Relaxed structures from a DFT study of As on Ge's site in GeO2 (P42/mnm)

They can include metastable forms, forms that only their symmetry keeps from distorting, and reference structures, such as a clean host or a free molecule. Many lattices were held, and may come from another functional.

A supercell with the defect (1 As, 23 Ge and 48 O atoms, charge +1), relaxed in r2SCAN:
72
Lattice="-8.8416 0 0 0 -8.8416 0 -4.4208 -4.4208 8.6625" pbc="T T T"
O -7.524 -7.524 0
O -3.071 -7.486 0
O -5.79 -5.79 0
O -1.355 -5.77 0
Ge -4.421 -4.421 0
Ge 0 -4.421 0
O -7.486 -3.071 0
O -3.051 -3.051 0
O -5.77 -1.356 0
O -1.318 -1.318 0
Ge -4.421 0 0
As 0 0 0
O -5.286 -7.984 1.441
O -0.843 -7.999 1.398
Ge -2.231 -6.61 1.438
O -7.985 -5.286 1.441
O -3.568 -5.273 1.441
O -5.273 -3.569 1.441
O -0.857 -3.555 1.441
Ge -6.61 -2.232 1.438
O -3.555 -0.857 1.441
O -7.999 -0.843 1.397
Ge -6.63 -6.63 1.455
Ge -2.211 -2.212 1.455
O -10.186 -10.186 2.883
O -5.785 -10.187 2.878
Ge -8.842 -8.841 2.899
Ge -4.421 -8.841 2.886
O -7.497 -7.497 2.883
O -3.057 -7.496 2.878
O -10.187 -5.785 2.878
O -5.773 -5.773 2.891
Ge -8.842 -4.421 2.886
Ge -4.421 -4.421 2.892
O -7.496 -3.057 2.878
O -3.069 -3.069 2.891
O -7.981 -9.702 4.33
O -3.562 -9.701 4.331
O -9.702 -7.981 4.33
O -5.28 -7.983 4.331
Ge -6.631 -6.631 4.331
Ge -2.21 -6.631 4.331
O -7.983 -5.28 4.331
O -3.56 -5.282 4.333
O -9.7 -3.562 4.331
O -5.281 -3.56 4.333
Ge -6.631 -2.21 4.331
Ge -2.21 -2.21 4.331
O -10.194 -10.194 5.772
O -5.767 -10.206 5.784
Ge -8.842 -8.842 5.771
Ge -4.421 -8.842 5.776
O -7.49 -7.49 5.772
O -3.075 -7.477 5.784
O -10.206 -5.767 5.784
O -5.765 -5.765 5.779
Ge -8.842 -4.421 5.776
Ge -4.421 -4.421 5.764
O -7.477 -3.075 5.784
O -3.076 -3.076 5.779
O -9.707 -12.405 7.221
Ge -11.051 -11.051 7.208
Ge -6.653 -11.031 7.225
O -12.405 -9.707 7.221
O -7.989 -9.694 7.221
O -9.694 -7.989 7.221
O -5.278 -7.976 7.221
Ge -11.031 -6.652 7.225
Ge -6.632 -6.632 7.208
O -7.976 -5.278 7.221
O -5.264 -12.419 7.265
O -12.419 -5.264 7.265

A supercell with the defect (1 As, 63 Ge and 128 O atoms, charge +1), relaxed in r2SCAN:
192
Lattice="-8.8416 -8.8416 0 8.8416 -8.8416 0 0 -8.8416 11.55" pbc="T T T"
O -1.353 -14.615 0
Ge 0.003 -13.258 0
O -3.071 -11.913 0
O 1.354 -11.914 0
O -5.773 -10.194 0
O -1.353 -10.195 0
O 3.072 -10.196 0
Ge -4.416 -8.838 0
Ge 0 -8.842 0
Ge 4.416 -8.845 0
O -7.525 -7.526 0
O -3.072 -7.487 0
O 1.353 -7.489 0
O 5.773 -7.489 0
O -5.792 -5.792 0
O -1.354 -5.769 0
O 3.071 -5.77 0
Ge -4.421 -4.421 0
Ge -0.003 -4.426 0
Ge 4.421 -4.421 0
O 1.353 -3.069 0
O -3.049 -3.049 0
O -1.316 -1.316 0
As 0 0 0
O -0.842 -16.841 1.397
Ge -2.233 -15.45 1.438
O -3.566 -14.117 1.444
O 0.857 -14.133 1.44
O -5.275 -12.408 1.444
O -0.858 -12.409 1.444
O 3.565 -12.406 1.44
Ge -6.608 -11.075 1.438
Ge -2.21 -11.052 1.443
Ge 2.209 -11.051 1.444
O -7.999 -9.684 1.397
O -3.567 -9.7 1.444
O 0.859 -9.701 1.442
O 5.291 -9.699 1.44
O -5.291 -7.984 1.44
O -0.859 -7.982 1.442
O 3.567 -7.983 1.444
Ge -2.209 -6.632 1.444
Ge 2.21 -6.631 1.443
O -3.565 -5.277 1.44
O 0.858 -5.275 1.444
O -0.857 -3.55 1.44
Ge 2.212 -15.471 1.457
Ge 6.629 -11.054 1.457
Ge 0 -17.683 2.903
O -3.052 -16.342 2.877
O 1.344 -16.34 2.884
O -1.341 -14.631 2.877
O 3.066 -14.616 2.892
Ge -4.421 -13.262 2.894
Ge 0.003 -13.263 2.887
Ge 4.421 -13.263 2.889
O -7.5 -11.893 2.877
O -3.071 -11.913 2.885
O 1.355 -11.915 2.885
O 5.775 -11.908 2.892
O -5.79 -10.183 2.877
O -1.353 -10.194 2.885
O 3.073 -10.196 2.886
O 7.498 -10.185 2.884
Ge -4.422 -8.838 2.887
Ge 0 -8.842 2.885
Ge 4.421 -8.845 2.887
O -3.073 -7.487 2.885
O 1.352 -7.489 2.885
O -1.355 -5.768 2.886
O 3.071 -5.771 2.885
Ge -0.003 -4.42 2.887
O 0.859 -18.542 4.33
O -0.859 -16.824 4.33
O 3.558 -16.825 4.33
Ge -2.211 -15.473 4.332
Ge 2.21 -15.473 4.339
O -3.56 -14.123 4.329
O 0.858 -14.126 4.33
O 5.279 -14.121 4.331
O -5.282 -12.402 4.329
O -0.861 -12.409 4.328
O 3.562 -12.404 4.331
O 7.983 -12.399 4.33
Ge -6.631 -11.052 4.332
Ge -2.211 -11.053 4.328
Ge 2.211 -11.053 4.331
Ge 6.632 -11.051 4.339
O -3.567 -9.703 4.328
O 0.86 -9.702 4.328
O 5.284 -9.7 4.33
O -0.86 -7.982 4.328
O 3.567 -7.981 4.328
Ge -2.211 -6.631 4.331
Ge 2.211 -6.631 4.328
O 0.861 -5.274 4.328
O -1.351 -19.034 5.778
Ge 0 -17.683 5.783
O -3.068 -16.333 5.774
O 1.351 -16.333 5.778
O -5.772 -14.613 5.771
O -1.351 -14.615 5.774
O 3.07 -14.613 5.779
Ge -4.421 -13.262 5.776
Ge 0 -13.262 5.775
Ge 4.421 -13.262 5.774
O -7.491 -11.91 5.774
O -3.07 -11.911 5.771
O 1.351 -11.91 5.776
O 5.772 -11.911 5.779
O -5.773 -10.192 5.774
O -1.351 -10.192 5.772
O 3.068 -10.192 5.776
Ge -4.421 -8.842 5.775
Ge 0 -8.842 5.767
Ge 4.421 -8.842 5.775
O -3.068 -7.491 5.776
O 1.351 -7.491 5.772
O -1.351 -5.773 5.776
Ge 0 -4.421 5.775
O -0.861 -21.25 7.222
Ge -2.211 -19.894 7.222
Ge 2.211 -19.894 7.219
O -3.567 -18.544 7.222
O 0.86 -18.543 7.222
O -5.284 -16.825 7.22
O -0.86 -16.823 7.222
O 3.567 -16.822 7.222
Ge -6.632 -15.473 7.211
Ge -2.211 -15.472 7.219
Ge 2.211 -15.472 7.222
Ge 6.631 -15.473 7.218
O -7.983 -14.126 7.22
O -3.562 -14.121 7.219
O 0.861 -14.116 7.222
O 5.282 -14.123 7.221
O -5.279 -12.404 7.219
O -0.858 -12.399 7.22
O 3.56 -12.402 7.221
Ge -2.21 -11.052 7.211
Ge 2.211 -11.052 7.219
O -3.558 -9.7 7.22
O 0.859 -9.701 7.22
O -0.859 -7.983 7.22
Ge 0 -8.842 8.647
Ge 0.003 -22.105 8.663
O -3.071 -20.754 8.665
O 1.355 -20.757 8.664
O -1.352 -19.035 8.665
O 3.073 -19.038 8.665
Ge -4.421 -17.68 8.663
Ge 0 -17.683 8.665
Ge 4.422 -17.686 8.663
O -7.498 -16.34 8.666
O -3.073 -16.328 8.664
O 1.353 -16.331 8.665
O 5.79 -16.342 8.673
O -5.775 -14.616 8.658
O -1.355 -14.61 8.665
O 3.071 -14.612 8.665
O 7.5 -14.631 8.673
Ge -4.421 -13.262 8.661
Ge -0.003 -13.262 8.663
Ge 4.421 -13.262 8.656
O -3.066 -11.908 8.658
O 1.341 -11.893 8.673
O -1.344 -10.185 8.666
O 3.052 -10.183 8.673
O 0.857 -22.974 10.11
O -0.858 -21.25 10.106
O 3.565 -21.248 10.11
Ge -2.21 -19.893 10.107
Ge 2.209 -19.892 10.106
O -3.567 -18.542 10.106
O 0.859 -18.543 10.108
O 5.291 -18.541 10.11
O -5.291 -16.826 10.11
O -0.859 -16.824 10.108
O 3.567 -16.825 10.106
Ge -6.629 -15.471 10.093
Ge -2.209 -15.474 10.106
Ge 2.21 -15.473 10.107
Ge 6.608 -15.45 10.112
O -3.565 -14.119 10.11
O 0.858 -14.116 10.106
O 5.275 -14.117 10.106
O -0.857 -12.392 10.11
O 3.566 -12.408 10.106
Ge -2.212 -11.054 10.093
Ge 2.233 -11.075 10.112
O 7.999 -16.841 10.153
O 0.842 -9.684 10.153

A supercell with the defect (1 As, 23 Ge and 48 O atoms, charge +1), relaxed in HSE06:
72
Lattice="-8.834 0 0 0 -8.834 0 -4.417 -4.417 8.6365" pbc="T T T"
O -7.52 -7.52 0
O -3.068 -7.477 0
O -5.788 -5.788 0
O -1.357 -5.766 0
Ge -4.417 -4.417 0
Ge 0 -4.417 0
O -7.477 -3.068 0
O -3.046 -3.046 0
O -5.766 -1.357 0
O -1.314 -1.314 0
Ge -4.417 0 0
As 0 0 0
O -5.281 -7.979 1.437
O -0.84 -7.994 1.39
Ge -2.231 -6.604 1.434
O -7.979 -5.281 1.437
O -3.567 -5.267 1.437
O -5.267 -3.567 1.437
O -0.855 -3.553 1.437
Ge -6.603 -2.231 1.434
O -3.553 -0.855 1.437
O -7.994 -0.84 1.39
Ge -6.625 -6.625 1.451
Ge -2.209 -2.209 1.45
O -10.178 -10.178 2.874
O -5.781 -10.18 2.869
Ge -8.834 -8.834 2.889
Ge -4.417 -8.834 2.878
O -7.49 -7.49 2.874
O -3.053 -7.487 2.869
O -10.18 -5.781 2.869
O -5.769 -5.769 2.882
Ge -8.834 -4.417 2.878
Ge -4.417 -4.417 2.884
O -7.488 -3.053 2.869
O -3.065 -3.065 2.882
O -7.975 -9.693 4.316
O -3.56 -9.691 4.318
O -9.693 -7.975 4.316
O -5.274 -7.977 4.318
Ge -6.626 -6.626 4.318
Ge -2.209 -6.626 4.318
O -7.977 -5.274 4.318
O -3.558 -5.276 4.321
O -9.691 -3.56 4.318
O -5.276 -3.558 4.321
Ge -6.626 -2.209 4.318
Ge -2.209 -2.209 4.318
Ge -4.417 -4.417 5.747
O -10.186 -10.186 5.754
O -5.763 -10.198 5.767
Ge -8.834 -8.834 5.753
Ge -4.417 -8.834 5.759
O -7.482 -7.482 5.754
O -3.071 -7.47 5.767
O -10.198 -5.764 5.767
O -5.761 -5.761 5.762
Ge -8.834 -4.417 5.759
O -7.47 -3.071 5.767
O -3.073 -3.073 5.762
O -9.698 -12.396 7.2
O -5.257 -12.411 7.247
Ge -11.042 -11.042 7.186
Ge -6.648 -11.02 7.203
O -12.396 -9.698 7.2
O -7.984 -9.684 7.2
O -9.684 -7.984 7.2
O -5.272 -7.97 7.2
Ge -11.02 -6.647 7.203
Ge -6.626 -6.626 7.186
O -12.411 -5.257 7.246
O -7.97 -5.272 7.2

A supercell with the defect (1 As, 23 Ge and 48 O atoms, charge +1), relaxed in PBEsol:
72
Lattice="-8.8986 0 0 0 -8.8986 0 -4.4493 -4.4493 8.7285" pbc="T T T"
O -7.57 -7.57 0
O -3.09 -7.533 0
O -5.829 -5.829 0
O -1.366 -5.809 0
Ge -4.449 -4.449 0
Ge 0 -4.449 0
O -7.533 -3.09 0
O -3.069 -3.069 0
O -5.809 -1.366 0
O -1.328 -1.328 0
Ge -4.449 0 0
As 0 0 0
O -0.848 -8.05 1.409
Ge -2.246 -6.652 1.449
Ge -6.652 -2.247 1.449
O -8.05 -0.848 1.409
O -5.319 -8.037 1.452
Ge -6.673 -6.673 1.466
O -8.038 -5.319 1.452
O -3.593 -5.305 1.452
O -5.305 -3.593 1.452
O -0.861 -3.58 1.452
Ge -2.226 -2.226 1.466
O -3.58 -0.861 1.452
O -10.253 -10.253 2.905
O -5.824 -10.254 2.9
Ge -8.899 -8.899 2.92
Ge -4.449 -8.898 2.908
O -7.544 -7.544 2.906
O -3.074 -7.543 2.9
O -10.254 -5.824 2.9
O -5.812 -5.812 2.913
Ge -8.899 -4.449 2.908
Ge -4.449 -4.45 2.914
O -7.543 -3.075 2.9
O -3.087 -3.087 2.913
O -8.034 -9.763 4.363
O -3.586 -9.762 4.364
O -9.763 -8.034 4.363
O -5.312 -8.036 4.364
Ge -6.674 -6.674 4.364
Ge -2.225 -6.674 4.364
O -8.036 -5.312 4.364
O -3.584 -5.314 4.366
O -9.761 -3.586 4.364
O -5.314 -3.584 4.366
Ge -6.674 -2.225 4.364
Ge -2.225 -2.225 4.364
O -10.261 -10.261 5.815
O -5.805 -10.273 5.828
Ge -8.899 -8.898 5.814
Ge -4.449 -8.898 5.82
O -7.536 -7.536 5.816
O -3.094 -7.524 5.828
O -10.274 -5.805 5.828
O -5.804 -5.804 5.823
Ge -8.899 -4.45 5.82
Ge -4.449 -4.449 5.808
O -7.524 -3.094 5.828
O -3.095 -3.095 5.823
O -9.768 -12.487 7.276
O -5.298 -12.5 7.319
Ge -11.122 -11.122 7.262
Ge -6.696 -11.101 7.28
O -12.487 -9.768 7.276
O -8.043 -9.755 7.276
O -9.755 -8.042 7.276
O -5.31 -8.029 7.276
Ge -11.102 -6.696 7.28
Ge -6.675 -6.675 7.262
O -12.499 -5.298 7.319
O -8.029 -5.311 7.276
